Computed properties of Ti4MoIr3 (P4/mmm)

This crystal was derived from Ti4MoRu3 (P4/mmm) by replacing Ru by Ir.

The geometry is from PBEsol (our DFT code, 420 eV cutoff) under symmetry constraints. Single-point runs followed with the hybrid HSE06 (our DFT code) and r2SCAN (Quantum ESPRESSO). Values from the machine-learned potential SevenNet-l3i5 follow a separate relaxation.

Computing times, on virtual CPUs of a shared AMD EPYC server
Method | k-points | One run
PBEsol (our DFT code) | 13×13×3 | 24 s on 1 CPU
r2SCAN (Quantum ESPRESSO) | 13×13×3 | not given
HSE06 (our DFT code) | 11×11×3 | 32 s on 8 CPUs
HSE12s (our DFT code) | 11×11×3 | 38 s on 8 CPUs
SevenNet-l3i5 | n/a | under 1 s on 1 CPU
One run is the wall time to compute the 8-atom cell from scratch, at fixed geometry with those k-points, plus any analysis of its bands, orbitals and charges, which differs between methods.

HSE06 tends to make a metal's bands too wide and its moments too large, so a GGA is often nearer to measurement. The density of states is a broadened average over interpolated bands, and can be 20% or more from the value at the Fermi level itself.

{"space_group": "P4/mmm (No. 123)", "abc_angstrom": [3.113, 3.113, 12.177], "angles": [90, 90, 90], "sites": [["Ti", "2g", 0, 0, 0.1221], ["Ti", "2g", 0, 0, 0.3752], ["Mo", "1c", 0.5, 0.5, 0], ["Ir", "1d", 0.5, 0.5, 0.5], ["Ir", "2h", 0.5, 0.5, 0.2549]]}

Property | Method and value
Formation energy (eV/atom) | PBEsol gives −0.698, SevenNet-l3i5 gives −0.748
Volume per atom (Å³) | PBEsol gives 14.76, SevenNet-l3i5 gives 15.39
Density of states at E_F (states/eV per atom) | PBEsol gives 0.87, HSE06 gives 0.64, r2SCAN gives 0.80
Highest phonon at Γ (cm⁻¹) | PBEsol gives 319, SevenNet-l3i5 gives 260

It has no band gap in PBEsol, and the states at the Fermi level are mainly Ti d and Ir d. It has none in HSE06 or HSE12s either.

At 0 K, PBEsol finds it unstable against strain.